Relaxed structures: In3Ga3P4As2

In In3Ga3P4As2, every P atom was replaced by N or Sb. Each began in the structure of In3Ga3P4As2, and the atoms and the lattice relaxed within its symmetry.

In3Ga3P4As2 (P3m1), relaxed in PBEsol (our DFT code):
{"group": "P3m1", "cell": {"a": 4.036, "c": 20.045}, "sites": [["As", "1a", 0, 0, 0.3022], ["As", "1c", "2/3", "1/3", 0.1188], ["Ga", "1a", 0, 0, 0.8246], ["Ga", "1c", "2/3", "1/3", 0.3427], ["Ga", "1c", "2/3", "1/3", 0.67], ["In", "1a", 0, 0, 0.1713], ["In", "1a", 0, 0, 0.5067], ["In", "1c", "2/3", "1/3", 0.9885], ["P", "1a", 0, 0, 0.6339], ["P", "1a", 0, 0, 0.9425], ["P", "1c", "2/3", "1/3", 0.4604], ["P", "1c", "2/3", "1/3", 0.7885]]}

In3Ga3P4As2 (P3m1), relaxed in r2SCAN-L (VASP):
{"group": "P3m1", "cell": {"a": 4.054, "c": 20.154}, "sites": [["As", "1a", 0, 0, 0.3025], ["As", "1c", "2/3", "1/3", 0.1186], ["Ga", "1a", 0, 0, 0.8247], ["Ga", "1c", "2/3", "1/3", 0.3433], ["Ga", "1c", "2/3", "1/3", 0.6701], ["In", "1a", 0, 0, 0.1713], ["In", "1a", 0, 0, 0.5067], ["In", "1c", "2/3", "1/3", 0.9881], ["P", "1a", 0, 0, 0.6339], ["P", "1a", 0, 0, 0.942], ["P", "1c", "2/3", "1/3", 0.4604], ["P", "1c", "2/3", "1/3", 0.7883]]}

In3Ga3N4As2 (P3m1), relaxed in r2SCAN (our DFT code):
{"group": "P3m1", "cell": {"a": 3.612, "c": 17.951}, "sites": [["As", "1a", 0, 0, 0.3193], ["As", "1c", "2/3", "1/3", 0.0975], ["Ga", "1a", 0, 0, 0.8065], ["Ga", "1c", "2/3", "1/3", 0.378], ["Ga", "1c", "2/3", "1/3", 0.6729], ["In", "1a", 0, 0, 0.176], ["In", "1a", 0, 0, 0.5239], ["In", "1c", "2/3", "1/3", 0.949], ["N", "1a", 0, 0, 0.6454], ["N", "1a", 0, 0, 0.9149], ["N", "1c", "2/3", "1/3", 0.4856], ["N", "1c", "2/3", "1/3", 0.7811]]}

In3Ga3N4As2 (P3m1), relaxed in PBEsol (our DFT code):
{"group": "P3m1", "cell": {"a": 3.593, "c": 18.007}, "sites": [["As", "1a", 0, 0, 0.319], ["As", "1c", "2/3", "1/3", 0.0968], ["Ga", "1a", 0, 0, 0.8061], ["Ga", "1c", "2/3", "1/3", 0.3791], ["Ga", "1c", "2/3", "1/3", 0.6727], ["In", "1a", 0, 0, 0.1762], ["In", "1a", 0, 0, 0.5245], ["In", "1c", "2/3", "1/3", 0.9486], ["N", "1a", 0, 0, 0.6453], ["N", "1a", 0, 0, 0.9146], ["N", "1c", "2/3", "1/3", 0.486], ["N", "1c", "2/3", "1/3", 0.7809]]}

In3Ga3Sb4As2 (P3m1), relaxed in PBEsol (our DFT code):
{"group": "P3m1", "cell": {"a": 4.35, "c": 21.592}, "sites": [["As", "1a", 0, 0, 0.2924], ["As", "1c", "2/3", "1/3", 0.1296], ["Ga", "1a", 0, 0, 0.8336], ["Ga", "1c", "2/3", "1/3", 0.3238], ["Ga", "1c", "2/3", "1/3", 0.6696], ["In", "1a", 0, 0, 0.1693], ["In", "1a", 0, 0, 0.4986], ["In", "1c", "2/3", "1/3", 0.0082], ["Sb", "1a", 0, 0, 0.629], ["Sb", "1a", 0, 0, 0.9559], ["Sb", "1c", "2/3", "1/3", 0.4471], ["Sb", "1c", "2/3", "1/3", 0.7929]]}

In3Ga3Sb4As2 (P3m1), relaxed in r2SCAN-L (VASP):
{"group": "P3m1", "cell": {"a": 4.376, "c": 21.738}, "sites": [["As", "1a", 0, 0, 0.2924], ["As", "1c", "2/3", "1/3", 0.1293], ["Ga", "1a", 0, 0, 0.8332], ["Ga", "1c", "2/3", "1/3", 0.3244], ["Ga", "1c", "2/3", "1/3", 0.6697], ["In", "1a", 0, 0, 0.1696], ["In", "1a", 0, 0, 0.4988], ["In", "1c", "2/3", "1/3", 0.0076], ["Sb", "1a", 0, 0, 0.6292], ["Sb", "1a", 0, 0, 0.9556], ["Sb", "1c", "2/3", "1/3", 0.4473], ["Sb", "1c", "2/3", "1/3", 0.7927]]}
